Tetragonal Ru2AgIrAl from first principles

Ru2AgIrAl was derived from Ru2AgCuAl (I4mm; itself made from Ru2Al3 by substitution) by replacing Cu by Ir.

The geometry is from PBE (VASP, 500 eV cutoff) under symmetry constraints. Single-point runs followed with r2SCAN (VASP). Values from the machine-learned potential SevenNet-l3i5 follow a separate relaxation.

Computing times, on virtual CPUs of a shared server
Method | k-points | One run
PBE (VASP) | 12×12×12 | 2.4 min on 4 CPUs
r2SCAN (VASP) | 12×12×12 | 14 min on 8 CPUs
SevenNet-l3i5 | n/a | under 1 s on 1 CPU
One run is the wall time to compute the 5-atom cell from scratch, at fixed geometry with those k-points, plus any analysis of its bands, orbitals and charges, which differs between methods.

The density of states is a broadened average over interpolated bands, and can be 20% or more from the value at the Fermi level itself. The spins were started parallel, and another order may lie lower.

The crystal is tetragonal (I4mm). Its primitive cell in POSCAR format:
Ru2AgIrAl
1.0
0 -2.7628 0
-2.7628 0 0
1.3814 -1.3814 -9.6822
Al Ir Ru Ag
1 1 2 1
Direct
0.2007 0.7993 0.5985
0.7982 0.2018 0.4035
0.6103 0.3897 0.7794
0.3899 0.6101 0.2202
0.0008 0.9992 0.9984

Formation energy (eV/atom): PBE gives 0.014, SevenNet-l3i5 gives −0.103
Spin moment per atom (μB): PBE gives 0.13, r2SCAN gives 0.23
Volume per atom (Å³): PBE gives 14.78, SevenNet-l3i5 gives 14.81
Bulk modulus (GPa): SevenNet-l3i5 gives 170
Density of states at E_F (states/eV per atom): PBE gives 1.00, r2SCAN gives 0.70

It has no band gap in PBE, and the states at the Fermi level are mainly Ru d. With 16×16×16 k-points in place of 12×12×12, PBE gives a spin moment per atom of 0.04 μB.

At 0 K, SevenNet-l3i5 finds it unstable, with imaginary vibration in a supercell of 80 atoms (down to 38i cm⁻¹).